Relaxed structures: Zr3TiSe8

The Ti and Zr atoms of Zr3TiSe8 were arranged in different patterns on the sites that they share. All patterns used one cell of 24 atoms with 8 of these sites, and the atoms and the lattice relaxed.

Zr3TiSe8 (Imm2), unstable to distortion according to a learned potential, relaxed in PBEsol (ABINIT):
{"group": "Imm2", "cell": {"a": 8.996, "b": 9.007, "c": 14.786}, "sites": [["Se", "4c", 0.1979, 0, 0.8824], ["Se", "4c", 0.1982, 0, 0.1173], ["Se", "4c", 0.2013, 0, 0.3737], ["Se", "4c", 0.2057, 0, 0.6264], ["Se", "4d", 0, 0.2981, 0.0075], ["Se", "4d", 0, 0.2986, 0.7522], ["Se", "4d", 0, 0.299, 0.4986], ["Se", "4d", 0, 0.3015, 0.2424], ["Ti", "2a", 0, 0, 0.0002], ["Ti", "2b", 0, 0.5, 0.1216], ["Zr", "2a", 0, 0, 0.247], ["Zr", "2a", 0, 0, 0.5026], ["Zr", "2a", 0, 0, 0.7518], ["Zr", "2b", 0, 0.5, 0.37], ["Zr", "2b", 0, 0.5, 0.6252], ["Zr", "2b", 0, 0.5, 0.8807]]}

Zr3TiSe8 (Imm2), unstable to distortion according to a learned potential, relaxed in r2SCAN (VASP):
{"group": "Imm2", "cell": {"a": 9.024, "b": 9.036, "c": 15.177}, "sites": [["Se", "4c", 0.1951, 0, 0.8826], ["Se", "4c", 0.1958, 0, 0.1179], ["Se", "4c", 0.1993, 0, 0.3739], ["Se", "4c", 0.2034, 0, 0.6265], ["Se", "4d", 0, 0.3006, 0.4987], ["Se", "4d", 0, 0.3007, 0.7515], ["Se", "4d", 0, 0.3014, 0.0072], ["Se", "4d", 0, 0.3041, 0.2432], ["Ti", "2a", 0, 0, 0.0004], ["Ti", "2b", 0, 0.5, 0.1212], ["Zr", "2a", 0, 0, 0.2472], ["Zr", "2a", 0, 0, 0.5025], ["Zr", "2a", 0, 0, 0.7512], ["Zr", "2b", 0, 0.5, 0.3707], ["Zr", "2b", 0, 0.5, 0.6245], ["Zr", "2b", 0, 0.5, 0.8796]]}

Zr3TiSe8 (Immm), unstable to distortion according to a learned potential, relaxed in PBEsol (ABINIT):
{"group": "Immm", "cell": {"a": 8.974, "b": 9.032, "c": 14.76}, "sites": [["Se", "4e", 0.1936, 0, 0], ["Se", "4f", 0.2, 0, 0.5], ["Se", "8l", 0, 0.2926, 0.1244], ["Se", "8l", 0, 0.2975, 0.3745], ["Se", "8m", 0.1974, 0, 0.2406], ["Ti", "4i", 0, 0, 0.1214], ["Zr", "2b", 0, 0.5, 0.5], ["Zr", "2d", 0, 0.5, 0], ["Zr", "4i", 0, 0, 0.371], ["Zr", "4j", 0, 0.5, 0.2467]]}

Zr3TiSe8 (Immm), unstable to distortion according to a learned potential, relaxed in r2SCAN (VASP):
{"group": "Immm", "cell": {"a": 9.005, "b": 9.061, "c": 15.16}, "sites": [["Se", "4e", 0.1905, 0, 0], ["Se", "4f", 0.1984, 0, 0.5], ["Se", "8l", 0, 0.2958, 0.1249], ["Se", "8l", 0, 0.2997, 0.3749], ["Se", "8m", 0.195, 0, 0.2412], ["Ti", "4i", 0, 0, 0.1221], ["Zr", "2b", 0, 0.5, 0.5], ["Zr", "2d", 0, 0.5, 0], ["Zr", "4i", 0, 0, 0.3717], ["Zr", "4j", 0, 0.5, 0.2473]]}
